Relaxed structures: Au2Cu4Sn5Bi

One point defect at a time was put into Au2Cu4Sn5Bi: Cu vacancy (next to 3 Bi, 2 Cu and 3 Sn); Sn vacancy (site 3 of 5); Au vacancy (site 1 of 2). The perfect cell has 36 atoms. Its lattice was held, and the atoms relaxed.

Au2Cu4Sn5Bi (P3m1), relaxed in r2SCAN:
{"group": "P3m1", "cell": {"a": 4.259, "c": 15.634}, "sites": [["Au", "1a", 0, 0, 0.1655], ["Au", "1a", 0, 0, 0.5032], ["Bi", "1b", "1/3", "2/3", 0.9125], ["Cu", "1a", 0, 0, 0.3341], ["Cu", "1a", 0, 0, 0.6721], ["Cu", "1a", 0, 0, 0.8292], ["Cu", "1a", 0, 0, 0.9957], ["Sn", "1b", "1/3", "2/3", 0.2582], ["Sn", "1b", "1/3", "2/3", 0.5957], ["Sn", "1c", "2/3", "1/3", 0.0753], ["Sn", "1c", "2/3", "1/3", 0.4106], ["Sn", "1c", "2/3", "1/3", 0.7478]]}

Au2Cu4Sn5Bi (P3m1), relaxed in PBEsol:
{"group": "P3m1", "cell": {"a": 4.237, "c": 15.515}, "sites": [["Au", "1a", 0, 0, 0.4968], ["Au", "1a", 0, 0, 0.8347], ["Bi", "1b", "1/3", "2/3", 0.0877], ["Cu", "1a", 0, 0, 0.0044], ["Cu", "1a", 0, 0, 0.1705], ["Cu", "1a", 0, 0, 0.3278], ["Cu", "1a", 0, 0, 0.6659], ["Sn", "1b", "1/3", "2/3", 0.4044], ["Sn", "1b", "1/3", "2/3", 0.7425], ["Sn", "1c", "2/3", "1/3", 0.2512], ["Sn", "1c", "2/3", "1/3", 0.5889], ["Sn", "1c", "2/3", "1/3", 0.9251]]}

A neutral Cu vacancy (next to 3 Bi, 2 Cu and 3 Sn) in Au2Cu4Sn5Bi (P3m1), 36-atom cell, relaxed in r2SCAN:
{"group": "P31m", "cell": {"a": 7.378, "c": 15.634}, "sites": [["Au", "1a", 0, 0, 0.1662], ["Au", "1a", 0, 0, 0.5033], ["Au", "2b", "1/3", "2/3", 0.1645], ["Au", "2b", "1/3", "2/3", 0.5041], ["Bi", "3c", 0, 0.6822, 0.9097], ["Cu", "1a", 0, 0, 0.3346], ["Cu", "1a", 0, 0, 0.6761], ["Cu", "1a", 0, 0, 0.9989], ["Cu", "2b", "1/3", "2/3", 0.3342], ["Cu", "2b", "1/3", "2/3", 0.6724], ["Cu", "2b", "1/3", "2/3", 0.8299], ["Cu", "2b", "1/3", "2/3", 0.9933], ["Sn", "3c", 0, 0.3287, 0.7492], ["Sn", "3c", 0, 0.3345, 0.411], ["Sn", "3c", 0, 0.3365, 0.0725], ["Sn", "3c", 0, 0.6659, 0.2581], ["Sn", "3c", 0, 0.668, 0.5977]]}

A neutral Cu vacancy (next to 3 Bi, 2 Cu and 3 Sn) in Au2Cu4Sn5Bi (P3m1), 36-atom cell, relaxed in PBEsol:
{"group": "P31m", "cell": {"a": 7.339, "c": 15.515}, "sites": [["Au", "1a", 0, 0, 0.1662], ["Au", "1a", 0, 0, 0.5035], ["Au", "2b", "1/3", "2/3", 0.1643], ["Au", "2b", "1/3", "2/3", 0.5042], ["Bi", "3c", 0, 0.6838, 0.9087], ["Cu", "1a", 0, 0, 0.3346], ["Cu", "1a", 0, 0, 0.6765], ["Cu", "1a", 0, 0, 0.999], ["Cu", "2b", "1/3", "2/3", 0.3342], ["Cu", "2b", "1/3", "2/3", 0.6727], ["Cu", "2b", "1/3", "2/3", 0.8303], ["Cu", "2b", "1/3", "2/3", 0.9931], ["Sn", "3c", 0, 0.3281, 0.7505], ["Sn", "3c", 0, 0.3343, 0.4116], ["Sn", "3c", 0, 0.3365, 0.0723], ["Sn", "3c", 0, 0.6661, 0.2573], ["Sn", "3c", 0, 0.6682, 0.5974]]}

A neutral Sn vacancy (site 3 of 5) in Au2Cu4Sn5Bi (P3m1), 36-atom cell, relaxed in r2SCAN:
{"group": "P31m", "cell": {"a": 7.378, "c": 15.634}, "sites": [["Au", "3c", 0, 0.6595, 0.1668], ["Au", "3c", 0, 0.6665, 0.5012], ["Bi", "3c", 0, 0.3331, 0.9128], ["Cu", "3c", 0, 0.6612, 0.6711], ["Cu", "3c", 0, 0.6637, 0.3347], ["Cu", "3c", 0, 0.6668, 0.8289], ["Cu", "3c", 0, 0.6687, 0.9963], ["Sn", "1a", 0, 0, 0.0794], ["Sn", "1a", 0, 0, 0.746], ["Sn", "2b", "1/3", "2/3", 0.0759], ["Sn", "2b", "1/3", "2/3", 0.4117], ["Sn", "2b", "1/3", "2/3", 0.7468], ["Sn", "3c", 0, 0.326, 0.2617], ["Sn", "3c", 0, 0.3263, 0.5914]]}

A neutral Sn vacancy (site 3 of 5) in Au2Cu4Sn5Bi (P3m1), 36-atom cell, relaxed in PBEsol:
{"group": "P31m", "cell": {"a": 7.339, "c": 15.515}, "sites": [["Au", "3c", 0, 0.6597, 0.1667], ["Au", "3c", 0, 0.6681, 0.5011], ["Bi", "3c", 0, 0.3332, 0.9125], ["Cu", "3c", 0, 0.6615, 0.671], ["Cu", "3c", 0, 0.6639, 0.3348], ["Cu", "3c", 0, 0.667, 0.8291], ["Cu", "3c", 0, 0.6686, 0.9962], ["Sn", "1a", 0, 0, 0.0789], ["Sn", "1a", 0, 0, 0.7466], ["Sn", "2b", "1/3", "2/3", 0.0755], ["Sn", "2b", "1/3", "2/3", 0.4123], ["Sn", "2b", "1/3", "2/3", 0.7478], ["Sn", "3c", 0, 0.3262, 0.2615], ["Sn", "3c", 0, 0.328, 0.5911]]}

A neutral Au vacancy (site 1 of 2) in Au2Cu4Sn5Bi (P3m1), 36-atom cell, relaxed in r2SCAN:
{"group": "P31m", "cell": {"a": 7.378, "c": 15.634}, "sites": [["Au", "1a", 0, 0, 0.1668], ["Au", "2b", "1/3", "2/3", 0.1663], ["Au", "2b", "1/3", "2/3", 0.503], ["Bi", "3c", 0, 0.6663, 0.9121], ["Cu", "1a", 0, 0, 0.3389], ["Cu", "1a", 0, 0, 0.6673], ["Cu", "1a", 0, 0, 0.8276], ["Cu", "1a", 0, 0, 0.9957], ["Cu", "2b", "1/3", "2/3", 0.3351], ["Cu", "2b", "1/3", "2/3", 0.6712], ["Cu", "2b", "1/3", "2/3", 0.8283], ["Cu", "2b", "1/3", "2/3", 0.9959], ["Sn", "3c", 0, 0.3198, 0.4155], ["Sn", "3c", 0, 0.3334, 0.0758], ["Sn", "3c", 0, 0.3343, 0.7451], ["Sn", "3c", 0, 0.665, 0.2612], ["Sn", "3c", 0, 0.6804, 0.5906]]}

A neutral Au vacancy (site 1 of 2) in Au2Cu4Sn5Bi (P3m1), 36-atom cell, relaxed in PBEsol:
{"group": "P31m", "cell": {"a": 7.339, "c": 15.515}, "sites": [["Au", "1a", 0, 0, 0.1665], ["Au", "2b", "1/3", "2/3", 0.1663], ["Au", "2b", "1/3", "2/3", 0.5031], ["Bi", "3c", 0, 0.6666, 0.9117], ["Cu", "1a", 0, 0, 0.3382], ["Cu", "1a", 0, 0, 0.668], ["Cu", "1a", 0, 0, 0.8281], ["Cu", "1a", 0, 0, 0.9956], ["Cu", "2b", "1/3", "2/3", 0.3354], ["Cu", "2b", "1/3", "2/3", 0.6709], ["Cu", "2b", "1/3", "2/3", 0.8284], ["Cu", "2b", "1/3", "2/3", 0.9958], ["Sn", "3c", 0, 0.3168, 0.4172], ["Sn", "3c", 0, 0.3333, 0.0756], ["Sn", "3c", 0, 0.3344, 0.7461], ["Sn", "3c", 0, 0.6651, 0.2605], ["Sn", "3c", 0, 0.6831, 0.5892]]}
